Monoclinic Ga3Te2Se2 from first principles

This crystal was modelled from Sc3Te2Se2 (C2/m) by replacing Sc by Ga.

The geometry is from r2SCAN (500 eV cutoff) under symmetry constraints. Values from PBEsol, the machine-learned potential PET-OMat-S and r2SCAN+rVV10 follow a separate relaxation.

Computing times, on virtual CPUs of a shared AMD EPYC server
Method | k-points | One run
r2SCAN | 10×10×6 | 2.8 min on 1 CPU
PBEsol | 10×10×6 | 94 s on 1 CPU
r2SCAN+rVV10 | 10×10×6 | 61 s on 2 CPUs
HSE06 | 8×8×5 | 64 s on 8 CPUs
PET-OMat-S | n/a | 1.2 s on 1 CPU
One run is the wall time to compute the 7-atom cell from scratch, at fixed geometry with those k-points, plus any analysis of its bands, orbitals and charges, which differs between methods.

A machine-learned potential finds that this structure, once disturbed, distorts and gains at least 126 meV per atom. The density of states is a broadened average over interpolated bands, and can be 20% or more from the value at the Fermi level itself.

The crystal is monoclinic, C2/m (No. 12), with a = 12.831 Å, b = 3.905 Å, c = 6.839 Å, β = 98.3°. Its sites are Ga 2a (0, 0, 0), 4i (0.7342, 0, 0.233); Se 4i (0.3701, 0, 0.110); Te 4i (0.1216, 0, 0.379).

At 0 K, PBEsol finds almost no stiffness against one strain.

Property | r2SCAN | PBEsol | PET-OMat-S | r2SCAN+rVV10
Formation energy (eV/atom) | −0.340 | −0.303 | −0.278 | −0.353
Volume per atom (Å³) | 24.22 | 23.30 | 24.86 | 23.72
Bulk modulus (GPa) | 45 | n/a | 32 | n/a
Density of states at E_F (states/eV per atom) | 0.21 | 0.25 | n/a | 0.21
Shear modulus (GPa) | 22 | n/a | 12 | n/a
Debye temperature from elasticity (K) | 218 | n/a | 160 | n/a
Highest phonon at Γ (cm⁻¹) | n/a | 196 | 181 | n/a

It has no band gap in r2SCAN, and the states at the Fermi level are mainly Te p and Ga s. It has none in HSE06 either.